Relaxed structures: In5P4Sb

In In5P4Sb, every In atom was replaced by Al or Ga. Each began in the structure of In5P4Sb, and the atoms and the lattice relaxed within its symmetry.

In5P4Sb (R3m), relaxed in r2SCAN+rVV10:
{"group": "R3m", "cell": {"a": 4.246, "c": 52.231}, "sites": [["In", "3a", 0, 0, 0.0024], ["In", "3a", 0, 0, 0.1954], ["In", "3a", 0, 0, 0.4], ["In", "3a", 0, 0, 0.6051], ["In", "3a", 0, 0, 0.7976], ["P", "3a", 0, 0, 0.0513], ["P", "3a", 0, 0, 0.4489], ["P", "3a", 0, 0, 0.6536], ["P", "3a", 0, 0, 0.8466], ["Sb", "3a", 0, 0, 0.2491]]}

Ga5P4Sb (R3m), relaxed in r2SCAN+rVV10:
{"group": "R3m", "cell": {"a": 3.936, "c": 48.364}, "sites": [["Ga", "3a", 0, 0, 0.2024], ["Ga", "3a", 0, 0, 0.3947], ["Ga", "3a", 0, 0, 0.6], ["Ga", "3a", 0, 0, 0.8048], ["Ga", "3a", 0, 0, 0.9976], ["P", "3a", 0, 0, 0.1536], ["P", "3a", 0, 0, 0.3464], ["P", "3a", 0, 0, 0.5512], ["P", "3a", 0, 0, 0.9488], ["Sb", "3a", 0, 0, 0.7505]]}

Ga5P4Sb (R3m), held on the lattice of In5P4Sb, relaxed in r2SCAN:
{"group": "R3m", "cell": {"a": 4.263, "c": 52.448}, "sites": [["Ga", "3a", 0, 0, 0.2026], ["Ga", "3a", 0, 0, 0.3945], ["Ga", "3a", 0, 0, 0.5999], ["Ga", "3a", 0, 0, 0.8052], ["Ga", "3a", 0, 0, 0.9973], ["P", "3a", 0, 0, 0.1542], ["P", "3a", 0, 0, 0.3466], ["P", "3a", 0, 0, 0.5517], ["P", "3a", 0, 0, 0.9491], ["Sb", "3a", 0, 0, 0.749]]}

Ga5P4Sb (R3m), held on the lattice of In5P4Sb, relaxed in PBEsol:
{"group": "R3m", "cell": {"a": 4.241, "c": 52.197}, "sites": [["Ga", "3a", 0, 0, 0.0028], ["Ga", "3a", 0, 0, 0.1945], ["Ga", "3a", 0, 0, 0.4001], ["Ga", "3a", 0, 0, 0.6058], ["Ga", "3a", 0, 0, 0.7972], ["P", "3a", 0, 0, 0.051], ["P", "3a", 0, 0, 0.4483], ["P", "3a", 0, 0, 0.6537], ["P", "3a", 0, 0, 0.8458], ["Sb", "3a", 0, 0, 0.2508]]}
